Computed properties of CaIrP (P213)

The starting structure is a calculated one from the Alexandria database (agm002178236).

Structure relaxed by r2SCAN in our DFT code. Also run on that structure: the hybrid HSE06 (our DFT code). Relaxed separately: PBEsol (our DFT code) and the machine-learned potential PET-MAD-S 1.6.

Computing times, on virtual CPUs of a shared AMD EPYC server
Method | k-points | One run
r2SCAN (our DFT code) | 5×5×5 | 45 s on 1 CPU
r2SCAN (VASP) | 5×5×5 | not given
PBEsol (our DFT code) | 5×5×5 | 35 s on 1 CPU
r2SCAN (our DFT code, second run) | 5×5×5 | 25 s on 1 CPU
HSE06 (our DFT code) | 5×5×5 | 68 s on 6 CPUs
HSE12s (our DFT code) | 5×5×5 | 66 s on 6 CPUs
PET-MAD-S 1.6 | n/a | under 1 s on 1 CPU
One run is the wall time to compute the 12-atom cell from scratch, at fixed geometry with those k-points, plus any analysis of its bands, orbitals and charges, which differs between methods.

The formation energy's elemental references include orthorhombic P. HSE06 tends to make a metal's bands too wide and its moments too large, so a GGA is often nearer to measurement. The density of states is a broadened average over interpolated bands, and can be 20% or more from the value at the Fermi level itself.

The crystal is cubic (P213). Its primitive cell in extended XYZ format, in Å:
12
Lattice="6.183 0 0 0 6.183 0 0 0 6.183" pbc="T T T"
P 5.137 5.137 5.137
P 4.138 1.046 2.045
P 2.045 4.138 1.046
P 1.046 2.045 4.138
Ca 0.687 0.687 0.687
Ca 2.405 5.496 3.778
Ca 3.778 2.405 5.496
Ca 5.496 3.778 2.405
Ir 2.577 2.577 2.577
Ir 0.515 3.606 5.668
Ir 5.668 0.515 3.606
Ir 3.606 5.668 0.515

Property | Method and value
Formation energy (eV/atom) | r2SCAN gives −1.133, PBEsol gives −1.001, PET-MAD-S 1.6 gives −1.137
Volume per atom (Å³) | r2SCAN gives 19.70, PBEsol gives 19.38, PET-MAD-S 1.6 gives 19.66
Bulk modulus (GPa) | PBEsol gives 111, PET-MAD-S 1.6 gives 110
Density of states within 0.4 eV of E_F (states/eV per atom) | r2SCAN gives 0.23, HSE06 gives 0.19, PBEsol gives 0.25
Shear modulus (GPa) | PBEsol gives 26, PET-MAD-S 1.6 gives 23
Debye temperature from elasticity (K) | PBEsol gives 233, PET-MAD-S 1.6 gives 221
Highest phonon at Γ (cm⁻¹) | PBEsol gives 449, PET-MAD-S 1.6 gives 437

It has no band gap in r2SCAN. It has none in HSE06 or HSE12s either.

At 0 K, PBEsol finds no imaginary vibration at the zone centre.